Relaxed structures: La2CuZn4Ga3

One point defect at a time was put into La2CuZn4Ga3: Ga vacancy (4-fold site); Ga vacancy (5-fold site); H interstitial. The perfect cell has 30 atoms. Its lattice was held, and the atoms relaxed.

La2CuZn4Ga3 (P-4m2), relaxed in r2SCAN:
{"group": "P-4m2", "cell": {"a": 4.309, "c": 10.325}, "sites": [["Cu", "1a", 0, 0, 0], ["Ga", "1b", 0.5, 0.5, 0], ["Ga", "2g", 0, 0.5, 0.364], ["La", "2g", 0, 0.5, 0.7527], ["Zn", "1c", 0.5, 0.5, 0.5], ["Zn", "1d", 0, 0, 0.5], ["Zn", "2g", 0, 0.5, 0.1235]]}

La2CuZn4Ga3 (P-4m2), relaxed in PBEsol:
{"group": "P-4m2", "cell": {"a": 4.261, "c": 10.261}, "sites": [["Cu", "1a", 0, 0, 0], ["Ga", "1b", 0.5, 0.5, 0], ["Ga", "2g", 0, 0.5, 0.3635], ["La", "2g", 0, 0.5, 0.7531], ["Zn", "1c", 0.5, 0.5, 0.5], ["Zn", "1d", 0, 0, 0.5], ["Zn", "2g", 0, 0.5, 0.1245]]}

A neutral Ga vacancy (4-fold site) in La2CuZn4Ga3 (P-4m2), 30-atom cell, relaxed in r2SCAN:
{"group": "C222", "cell": {"a": 6.093, "b": 18.28, "c": 10.325}, "sites": [["Cu", "2a", 0, 0, 0], ["Cu", "4g", 0, 0.3215, 0], ["Ga", "4g", 0, 0.1772, 0], ["Ga", "4k", 0.25, 0.25, 0.3796], ["Ga", "8l", 0.2462, 0.4205, 0.6501], ["La", "4k", 0.25, 0.25, 0.7387], ["La", "8l", 0.2452, 0.0843, 0.2365], ["Zn", "2c", 0, 0.5, 0.5], ["Zn", "2d", 0, 0, 0.5], ["Zn", "4h", 0, 0.1571, 0.5], ["Zn", "4h", 0, 0.343, 0.5], ["Zn", "4k", 0.25, 0.25, 0.1412], ["Zn", "8l", 0.2303, 0.4168, 0.9028]]}

A neutral Ga vacancy (4-fold site) in La2CuZn4Ga3 (P-4m2), 30-atom cell, relaxed in PBEsol:
{"group": "C222", "cell": {"a": 6.026, "b": 18.079, "c": 10.261}, "sites": [["Cu", "2a", 0, 0, 0], ["Cu", "4g", 0, 0.3198, 0], ["Ga", "4g", 0, 0.1755, 0], ["Ga", "4k", 0.25, 0.25, 0.3816], ["Ga", "8l", 0.2444, 0.4209, 0.6531], ["La", "4k", 0.25, 0.25, 0.7387], ["La", "8l", 0.2422, 0.0845, 0.2361], ["Zn", "2c", 0, 0.5, 0.5], ["Zn", "2d", 0, 0, 0.5], ["Zn", "4h", 0, 0.1557, 0.5], ["Zn", "4h", 0, 0.3442, 0.5], ["Zn", "4k", 0.25, 0.25, 0.1432], ["Zn", "8l", 0.218, 0.4199, 0.9069]]}

A neutral Ga vacancy (5-fold site) in La2CuZn4Ga3 (P-4m2), 30-atom cell, relaxed in r2SCAN:
29
Lattice="4.3086 4.3086 0 -8.6173 4.3086 0 0 0 10.3253" pbc="T T T"
Zn -2.052 4.231 1.139
Zn -6.566 4.386 1.139
Zn 2.154 4.309 1.543
La -4.353 2.179 2.515
La -4.264 6.438 2.515
La 0 2.154 2.639
Ga -6.458 4.309 3.672
Ga -2.159 4.309 3.672
Ga 2.154 4.309 4.009
Zn -4.309 4.309 5.113
Zn -2.154 6.463 5.127
Zn -2.076 2.275 5.202
Zn -0.121 4.222 5.203
Zn -8.497 4.396 5.203
Zn -6.542 6.343 5.202
Ga 0.024 6.447 6.538
Ga -4.332 6.479 6.538
La 2.154 4.309 7.596
La -6.467 4.314 7.849
La -2.15 4.303 7.849
Zn -0.002 6.437 9.033
Zn -4.307 6.489 9.033
Zn 0 2.154 9.093
Ga -2.162 1.964 10.32
Ga 2.162 2.345 10.32
Cu -4.309 4.309 10.289
Cu 0.21 4.311 10.312
Cu 4.099 4.306 10.312
Ga -2.154 6.463 10.313

A neutral Ga vacancy (5-fold site) in La2CuZn4Ga3 (P-4m2), 30-atom cell, relaxed in PBEsol:
29
Lattice="4.2613 4.2613 0 -8.5227 4.2613 0 0 0 10.2614" pbc="T T T"
Cu -4.261 4.261 0.035
Ga -2.131 6.392 0.019
Zn -2.072 4.228 1.252
Zn -6.451 4.294 1.252
Zn 2.131 4.261 1.288
La -4.285 2.147 2.475
La -4.238 6.375 2.475
La 0 2.131 2.648
Ga -6.387 4.263 3.737
Ga -2.135 4.259 3.737
Ga 2.131 4.261 3.838
Zn -4.261 4.261 5.146
Zn -2.131 6.392 5.143
Zn 0.05 0.129 5.213
Zn 2.005 2.082 5.22
Zn -2.005 2.18 5.22
Zn -0.05 4.133 5.213
Ga 0.052 6.341 6.553
Ga -4.314 6.443 6.553
La 2.131 4.261 7.676
La -6.326 4.197 7.785
La -2.197 4.325 7.785
Zn 0 2.131 8.465
Zn 0.073 6.289 9.098
Zn -4.334 6.495 9.098
Cu -0.021 0.248 10.179
Ga -1.889 2.109 10.188
Ga 1.889 2.152 10.188
Cu 0.021 4.013 10.179

A neutral H interstitial in La2CuZn4Ga3 (P-4m2), 30-atom cell, relaxed in r2SCAN:
31
Lattice="4.3086 4.3086 0 -8.6173 4.3086 0 0 0 10.3253" pbc="T T T"
Ga -2.182 2.164 0.057
Ga 2.161 2.2 0.068
Cu -4.318 4.211 0.072
Cu 0.026 4.29 0.073
Ga -2.139 6.501 0.054
Cu -4.32 8.534 0.088
Zn -6.472 4.342 1.328
Zn -2.153 4.332 1.302
Zn 2.167 4.337 1.353
La 0.002 2.148 2.598
La -4.309 6.475 2.59
La -0.002 6.457 2.609
Ga -6.454 4.305 3.812
Ga -2.159 4.307 3.784
Ga 2.151 4.308 3.826
Zn -2.167 2.161 5.206
Zn -4.297 4.297 5.202
Zn -0.016 4.324 5.193
Zn -6.453 6.454 5.208
Zn -2.152 6.45 5.208
Zn -4.303 8.608 5.222
Ga -0.004 2.183 6.58
Ga -4.301 6.431 6.613
Ga -0.003 6.456 6.612
La -6.479 4.31 7.813
La -2.15 4.291 7.829
La 2.167 4.292 7.806
H -0.001 0.239 8.817
Zn -0.008 2.157 9.103
Zn -4.302 6.354 9.118
Zn -0.005 6.421 9.083

A neutral H interstitial in La2CuZn4Ga3 (P-4m2), 30-atom cell, relaxed in PBEsol:
31
Lattice="4.2613 4.2613 0 -8.5227 4.2613 0 0 0 10.2614" pbc="T T T"
Ga -2.134 2.119 0.057
Ga 2.133 2.161 0.065
Cu -4.283 4.215 0.069
Cu 0.033 4.232 0.07
Ga -2.133 6.433 0.055
Cu -4.27 8.474 0.093
Zn -6.406 4.29 1.342
Zn -2.128 4.276 1.291
Zn 2.145 4.273 1.362
La 0.001 2.123 2.589
La -4.262 6.403 2.58
La -0.001 6.388 2.569
Ga -2.135 4.259 3.743
Ga -6.378 4.253 3.792
Ga 2.121 4.263 3.805
Zn -2.152 2.147 5.175
Zn -4.239 4.241 5.172
Zn -0.028 4.285 5.166
Zn -6.385 6.383 5.178
Zn -2.117 6.371 5.176
Zn -4.256 8.515 5.187
Ga -0.009 2.155 6.545
Ga -4.249 6.365 6.567
Ga -0.003 6.388 6.597
La -2.128 4.249 7.803
La 2.132 4.246 7.754
La -6.395 4.264 7.76
H -0.001 0.166 8.734
Zn -0.001 2.128 9.023
Zn -4.261 6.329 9.035
Zn -0.002 6.362 9.045
